Relaxed structures: HfTiN2

One point defect at a time was put into HfTiN2: N vacancy; Hf vacancy; B interstitial. The perfect cell has 36 atoms. Its lattice was held, and the atoms relaxed.

A neutral N vacancy in HfTiN2 (P-6m2), 36-atom cell, relaxed in PBEsol (VASP):
{"group": "R3m", "cell": {"a": 9.083, "c": 15.663}, "sites": [["Hf", "9b", 0.1082, 0.5541, 0.8325], ["Hf", "9b", 0.1106, 0.5553, 0.501], ["Hf", "9b", 0.1109, 0.2218, 0.4986], ["N", "3a", 0, 0, 0.0842], ["N", "3a", 0, 0, 0.4056], ["N", "3a", 0, 0, 0.5854], ["N", "3a", 0, 0, 0.747], ["N", "3a", 0, 0, 0.9209], ["N", "18c", 0.0004, 0.3342, 0.2532], ["N", "18c", 0.0011, 0.3334, 0.7469], ["Ti", "9b", 0.2191, 0.4381, 0.0019], ["Ti", "9b", 0.2215, 0.443, 0.6676], ["Ti", "9b", 0.2219, 0.4438, 0.3327]]}

A neutral Hf vacancy in HfTiN2 (P-6m2), 36-atom cell, relaxed in PBEsol (VASP):
{"group": "R3m", "cell": {"a": 9.083, "c": 15.663}, "sites": [["Hf", "3a", 0, 0, 0.6103], ["Hf", "3a", 0, 0, 0.9445], ["Hf", "18c", 0.0084, 0.3381, 0.9448], ["N", "9b", 0.2183, 0.4366, 0.8554], ["N", "9b", 0.2184, 0.4369, 0.034], ["N", "9b", 0.2206, 0.4413, 0.1929], ["N", "9b", 0.2211, 0.4422, 0.3633], ["N", "9b", 0.2213, 0.4426, 0.6965], ["N", "9b", 0.2216, 0.4433, 0.5245], ["Ti", "9b", 0.1086, 0.2171, 0.1136], ["Ti", "9b", 0.1089, 0.2177, 0.4427], ["Ti", "9b", 0.1101, 0.2202, 0.7768]]}

A neutral B interstitial in HfTiN2 (P-6m2), 36-atom cell, relaxed in PBEsol (VASP):
37
Lattice="4.5417 -2.6221 5.2209 0 -5.2443 -5.2209 4.5417 2.6221 -5.2209" pbc="T T T"
N 4.518 -2.603 -9.165
N 4.627 -2.628 -6.504
Ti 3.515 -3.778 -5.251
Ti 6.127 -3.502 -5.178
Ti 4.53 -0.899 -5.2
B 1.87 -2.828 -5.015
N 6.047 0.005 -3.96
N 3.083 -5.302 -3.938
N 6.067 -5.251 -3.885
N 4.619 -2.641 -3.938
N 7.525 -2.615 -3.908
N 1.197 -2.439 -3.861
N 2.999 0.011 -3.945
Hf 4.549 0.87 -2.659
Hf 4.515 -4.355 -2.565
Hf 7.568 -4.375 -2.564
Hf 1.522 -4.338 -2.639
Hf 3.004 -1.771 -2.639
Hf 6.035 -1.734 -2.593
N 3.076 -0.071 -1.283
N 2.986 -5.221 -1.244
N 5.953 -5.185 -1.17
N 1.486 -2.606 -1.238
N 4.5 -2.598 -1.244
N 7.525 -2.626 -1.205
N 6.042 0.008 -1.229
Ti 4.351 -6.146 0.042
Ti 2.991 -3.475 0.036
Ti 5.985 -3.317 0.042
Ti 1.53 -0.851 0.021
Ti 4.582 -0.933 0.043
Ti 7.542 -0.858 0.047
N 4.513 -2.587 1.312
Hf 3.006 -1.737 2.628
Hf 4.45 -4.317 2.732
Hf 6.059 -1.744 2.656
N 4.522 -2.581 4.015
